K2HfBr5I (I4mm)

This crystal was modelled from Tl2HfBr5I (I4mm) by replacing Tl by K.

VASP relaxed the cell in r2SCAN+rVV10, with PBE PAW potentials (K_sv, Br, I, Hf_pv), a 450 eV cutoff, Gaussian smearing of 0.02 eV. That geometry also served for the hybrid HSE06 (VASP) and TASK (GPAW). A copy was also relaxed with rev-vdW-DF2 (VASP).

Computing times, on virtual CPUs of a shared Intel Xeon server
Method | k-points | One run
r2SCAN+rVV10 (VASP) | 5×5×5 | not given
rev-vdW-DF2 (VASP) | 5×5×5 | not given
SCAN (GPAW) | 5×5×5 | 7.3 min on 6 CPUs
TASK (GPAW) | 5×5×5 | 5.2 min on 2 CPUs
M11 (VASP) | 3×3×3 | not given
HSE06 (VASP) | 3×3×3 | not given
One run is the wall time to compute the 9-atom cell from scratch, at fixed geometry with those k-points, plus any analysis of its bands, orbitals and charges, which differs between methods.

A machine-learned potential finds that this structure, once disturbed, distorts and gains at least 17 meV per atom. Spin-orbit coupling is left out of the properties listed below, though the crystal holds I. The formation energy's elemental references include the Br2 molecule and the I2 molecule. Optical values are for the mean permittivity over polarisations, from direct transitions, broadened by 0.1 eV or more, and lack excitons, local fields and phonons. They have a k-mesh of their own (8×8×8), which can leave them a few per cent off. For HSE06 they come from the transitions of r2SCAN+rVV10, all moved by the difference between the direct gaps, which can jump by a few tenths of an eV where that gap changes its k-point or its bands. The onset of absorption is not the band gap. In tests on known crystals, it was typically 23% too low in PBEsol and 8% too low in r2SCAN, but 9% too high with the hybrid HSE06. In tests on transparent crystals, the index at 589 nm was typically 11% too high in PBEsol and 6% too high in r2SCAN, and 3 or 4% off with the hybrid HSE06. In tests on known crystals, the index and extinction at 193 nm were typically 0.1 off, and at times 0.6. A method whose gap is too narrow can find absorption in a crystal that is really transparent at that wavelength. TASK is a meta-GGA for band gaps, whose exchange depends strongly on the kinetic energy density, with LDA correlation.

Property | r2SCAN+rVV10 | HSE06 | rev-vdW-DF2 | TASK
Band gap (eV) | 3.02 | 3.69 | 2.57 | 3.73
Formation energy (eV/atom) | −1.944 | n/a | −1.787 | n/a
Volume per atom (Å³) | 33.62 | n/a | 33.76 | n/a
Onset of strong absorption (10 per μm), in eV | 3.37 | 4.00 | 2.91 | n/a
Reflectance at 589 nm (%) | 12.3 | 10.8 | 15.1 | n/a
Refractive index at 589 nm | 2.08 | 1.98 | 2.27 | n/a
Extinction coefficient at 193 nm | 0.55 | 0.40 | 0.81 | n/a

In r2SCAN+rVV10 the gap is direct; the valence edge is mainly I p and Br p; the conduction edge is mainly Hf d. M11 typically makes a semiconductor's gap 4.2 eV too wide. The hybrid M11 in the program VASP disagrees on the band gap, giving 8.72 eV.

Tetragonal, I4mm (No. 107), with a = 7.418 Å, c = 10.997 Å
Br 2a (0, 0, 0.9551), 8c (0.247, 0.247, 0.1984)
I 2a (0, 0, 0.4521)
Hf 2a (0, 0, 0.1919)
K 4b (0, 1/2, 0.4347)

Hf has 5 Br at 2.59 to 2.60 and 1 I at 2.86 Å.